Relaxed structures: LiBa5Nb4O15

One point defect at a time was put into LiBa5Nb4O15: O vacancy (site 1 of 3); O vacancy (site 2 of 3); Ba vacancy (site 1 of 3). The perfect cell has 25 atoms. Its lattice was held, and the atoms relaxed.

LiBa5Nb4O15 (R-3m), relaxed in r2SCAN+rVV10:
{"group": "R-3m", "cell": {"a": 5.782, "c": 35.611}, "sites": [["Ba", "3b", 0, 0, 0.5], ["Ba", "6c", 0, 0, 0.0966], ["Ba", "6c", 0, 0, 0.3023], ["Li", "3a", 0, 0, 0], ["Nb", "6c", 0, 0, 0.1998], ["Nb", "6c", 0, 0, 0.3977], ["O", "9d", 0, 0.5, 0.5], ["O", "18h", 0.003, 0.5015, 0.8978], ["O", "18h", 0.0129, 0.5064, 0.2967]]}

A neutral O vacancy (site 1 of 3) in LiBa5Nb4O15 (R-3m), 25-atom cell, relaxed in r2SCAN:
{"group": "C2/m", "cell": {"a": 10.053, "b": 5.804, "c": 12.379, "beta": 105.71}, "sites": [["Ba", "2d", 0, 0.5, 0.5], ["Ba", "4i", 0.0962, 0, 0.291], ["Ba", "4i", 0.1977, 0.5, 0.092], ["Li", "2a", 0, 0, 0], ["Nb", "4i", 0.1023, 0.5, 0.8065], ["Nb", "4i", 0.2058, 0, 0.6027], ["O", "4f", 0.25, 0.25, 0.5], ["O", "4i", 0.096, 0.5, 0.3093], ["O", "4i", 0.2091, 0, 0.113], ["O", "8j", 0.0514, 0.2612, 0.8905], ["O", "8j", 0.1479, 0.242, 0.6922]]}

A neutral O vacancy (site 1 of 3) in LiBa5Nb4O15 (R-3m), 25-atom cell, relaxed in PBEsol:
{"group": "C2/m", "cell": {"a": 9.98, "b": 5.762, "c": 12.291, "beta": 105.7}, "sites": [["Ba", "2d", 0, 0.5, 0.5], ["Ba", "4i", 0.0959, 0, 0.2894], ["Ba", "4i", 0.1975, 0.5, 0.0911], ["Li", "2a", 0, 0, 0], ["Nb", "4i", 0.1022, 0.5, 0.8062], ["Nb", "4i", 0.2058, 0, 0.6025], ["O", "4f", 0.25, 0.25, 0.5], ["O", "4i", 0.0967, 0.5, 0.3095], ["O", "4i", 0.2079, 0, 0.1124], ["O", "8j", 0.0508, 0.2597, 0.8913], ["O", "8j", 0.1464, 0.243, 0.6922]]}

A neutral O vacancy (site 1 of 3) in LiBa5Nb4O15 (R-3m), 25-atom cell, relaxed in r2SCAN+rVV10:
{"group": "C2/m", "cell": {"a": 10.015, "b": 5.782, "c": 12.331, "beta": 105.71}, "sites": [["Ba", "2d", 0, 0.5, 0.5], ["Ba", "4i", 0.0966, 0, 0.2907], ["Ba", "4i", 0.1978, 0.5, 0.0921], ["Li", "2a", 0, 0, 0], ["Nb", "4i", 0.1022, 0.5, 0.8069], ["Nb", "4i", 0.205, 0, 0.6025], ["O", "4f", 0.25, 0.25, 0.5], ["O", "4i", 0.0965, 0.5, 0.309], ["O", "4i", 0.2086, 0, 0.1121], ["O", "8j", 0.0509, 0.2602, 0.8911], ["O", "8j", 0.1473, 0.2427, 0.6925]]}

A neutral O vacancy (site 2 of 3) in LiBa5Nb4O15 (R-3m), 25-atom cell, relaxed in r2SCAN:
24
Lattice="5.8042 0 0 -2.9021 -5.0266 0 0 3.351 -11.9165" pbc="T T T"
Li 0.12 3.282 -11.682
Ba -0.037 0.021 -10.737
O 2.864 0.082 -10.655
O 4.264 2.505 -10.655
O 1.486 2.493 -10.578
Nb 2.9 1.677 -9.608
Ba 2.892 -1.67 -8.44
O 0.003 -1.666 -8.278
O 1.445 0.83 -8.278
O 4.365 0.831 -8.329
Nb -0.005 0.003 -7.133
O 4.33 -0.809 -5.979
Ba 2.897 1.678 -6.006
O 5.768 1.681 -5.979
O 1.421 -0.82 -5.948
Nb 2.872 -1.658 -4.786
O -1.386 -2.551 -3.75
O 1.492 -2.514 -3.61
O 2.923 -0.035 -3.61
Ba -0.038 0.022 -3.55
Nb -0.121 -3.281 -2.403
O -1.277 -4.206 -1.248
O 0.102 -1.818 -1.248
Ba 2.852 -1.646 -1.115

A neutral O vacancy (site 2 of 3) in LiBa5Nb4O15 (R-3m), 25-atom cell, relaxed in PBEsol:
24
Lattice="5.762 0 0 -2.881 -4.99 0 0 3.3267 -11.8326" pbc="T T T"
Li 0.112 3.262 -11.62
Ba -0.051 0.029 -10.662
O 2.828 0.079 -10.605
O 4.226 2.501 -10.605
O 1.455 2.487 -10.505
Nb 2.873 1.668 -9.536
Ba 2.866 -1.654 -8.402
O 4.335 0.824 -8.285
O 0.008 -1.664 -8.219
O 1.445 0.825 -8.219
Nb -0.005 0.003 -7.077
Ba 2.883 1.662 -5.979
O 2.842 -3.317 -5.931
O 1.406 -0.812 -5.882
O 4.294 -0.803 -5.931
Nb 2.859 -1.651 -4.756
O -1.367 -2.538 -3.712
O 1.487 -2.516 -3.554
O 2.923 -0.03 -3.554
Ba -0.015 0.009 -3.539
Nb -0.117 -3.259 -2.408
O -1.268 -4.181 -1.23
O 0.106 -1.802 -1.23
Ba 2.82 -1.628 -1.085

A neutral O vacancy (site 2 of 3) in LiBa5Nb4O15 (R-3m), 25-atom cell, relaxed in r2SCAN+rVV10:
24
Lattice="5.7824 0 0 -2.8912 -5.0077 0 0 3.3385 -11.8703" pbc="T T T"
Li 0.119 3.27 -11.661
Ba -0.035 0.02 -10.697
O 2.852 0.076 -10.622
O 4.252 2.5 -10.622
O 1.476 2.486 -10.545
Nb 2.889 1.671 -9.576
Ba 2.881 -1.664 -8.412
O 4.348 0.828 -8.3
O 0.004 -1.663 -8.248
O 1.442 0.828 -8.248
Nb -0.005 0.003 -7.105
O 2.855 -3.332 -5.954
O 4.313 -0.806 -5.954
Ba 2.888 1.671 -5.981
O 1.416 -0.817 -5.921
Nb 2.863 -1.653 -4.764
O -1.377 -2.544 -3.734
O 1.487 -2.508 -3.586
O 2.915 -0.034 -3.586
Ba -0.034 0.02 -3.526
Nb -0.119 -3.27 -2.384
O -1.287 -4.189 -1.236
O 0.093 -1.798 -1.236
Ba 2.847 -1.644 -1.111

A neutral Ba vacancy (site 1 of 3) in LiBa5Nb4O15 (R-3m), 25-atom cell, relaxed in r2SCAN:
{"group": "R-3m", "cell": {"a": 5.804, "c": 35.749}, "sites": [["Ba", "6c", 0, 0, 0.0999], ["Ba", "6c", 0, 0, 0.3017], ["Li", "3a", 0, 0, 0], ["Nb", "6c", 0, 0, 0.199], ["Nb", "6c", 0, 0, 0.3994], ["O", "9d", 0, 0.5, 0.5], ["O", "18h", 0.0145, 0.5072, 0.8983], ["O", "18h", 0.0161, 0.508, 0.2955]]}

A neutral Ba vacancy (site 1 of 3) in LiBa5Nb4O15 (R-3m), 25-atom cell, relaxed in PBEsol:
{"group": "R-3m", "cell": {"a": 5.762, "c": 35.498}, "sites": [["Ba", "6c", 0, 0, 0.0995], ["Ba", "6c", 0, 0, 0.3018], ["Li", "3a", 0, 0, 0], ["Nb", "6c", 0, 0, 0.1989], ["Nb", "6c", 0, 0, 0.3994], ["O", "9d", 0, 0.5, 0.5], ["O", "18h", 0.013, 0.5065, 0.8986], ["O", "18h", 0.0136, 0.5068, 0.2959]]}

A neutral Ba vacancy (site 1 of 3) in LiBa5Nb4O15 (R-3m), 25-atom cell, relaxed in r2SCAN+rVV10:
{"group": "R-3m", "cell": {"a": 5.782, "c": 35.611}, "sites": [["Ba", "6c", 0, 0, 0.0996], ["Ba", "6c", 0, 0, 0.3019], ["Li", "3a", 0, 0, 0], ["Nb", "6c", 0, 0, 0.1989], ["Nb", "6c", 0, 0, 0.3994], ["O", "9d", 0, 0.5, 0.5], ["O", "18h", 0.0136, 0.5068, 0.8984], ["O", "18h", 0.0149, 0.5075, 0.2958]]}
